Relaxed structures: AlP

A uniaxial stress strained AlP along [001]. Positive strain is tensile. The atoms and the rest of the lattice relaxed, so that the only stress is the imposed one.

AlP (F-43m), -2% uniaxial strain along [001], relaxed in PBEsol (VASP):
{"group": "I-4m2", "cell": {"a": 3.896, "c": 5.362}, "sites": [["Al", "2a", 0, 0, 0], ["P", "2c", 0, 0.5, 0.25]]}

AlP (F-43m), -2% uniaxial strain along [001], relaxed in PBE (GPAW):
{"group": "I-4m2", "cell": {"a": 3.923, "c": 5.401}, "sites": [["Al", "2a", 0, 0, 0], ["P", "2d", 0, 0.5, 0.75]]}

AlP (F-43m), -1% uniaxial strain along [001], relaxed in PBEsol (VASP):
{"group": "I-4m2", "cell": {"a": 3.882, "c": 5.416}, "sites": [["Al", "2a", 0, 0, 0], ["P", "2d", 0, 0.5, 0.75]]}

AlP (F-43m), -1% uniaxial strain along [001], relaxed in PBE (GPAW):
{"group": "I-4m2", "cell": {"a": 3.91, "c": 5.456}, "sites": [["Al", "2a", 0, 0, 0], ["P", "2c", 0, 0.5, 0.25]]}

AlP (F-43m), +1% uniaxial strain along [001], relaxed in PBEsol (VASP):
{"group": "I-4m2", "cell": {"a": 3.856, "c": 5.526}, "sites": [["Al", "2a", 0, 0, 0], ["P", "2c", 0, 0.5, 0.25]]}

AlP (F-43m), +1% uniaxial strain along [001], relaxed in PBE (GPAW):
{"group": "I-4m2", "cell": {"a": 3.885, "c": 5.567}, "sites": [["Al", "2a", 0, 0, 0], ["P", "2c", 0, 0.5, 0.25]]}

AlP (F-43m), +2% uniaxial strain along [001], relaxed in PBEsol (VASP):
{"group": "I-4m2", "cell": {"a": 3.843, "c": 5.58}, "sites": [["Al", "2a", 0, 0, 0], ["P", "2c", 0, 0.5, 0.25]]}

AlP (F-43m), +2% uniaxial strain along [001], relaxed in PBE (GPAW):
{"group": "I-4m2", "cell": {"a": 3.872, "c": 5.622}, "sites": [["Al", "2a", 0, 0, 0], ["P", "2c", 0, 0.5, 0.25]]}

AlP (F-43m), +2% uniaxial strain along [001], other dimensions held, relaxed in PBEsol (VASP):
{"group": "I-4m2", "cell": {"a": 3.869, "c": 5.58}, "sites": [["Al", "2a", 0, 0, 0], ["P", "2c", 0, 0.5, 0.25]]}

AlP (F-43m), +2% uniaxial strain along [001], other dimensions held, relaxed in PBE (GPAW):
{"group": "I-4m2", "cell": {"a": 3.897, "c": 5.622}, "sites": [["Al", "2a", 0, 0, 0], ["P", "2c", 0, 0.5, 0.25]]}
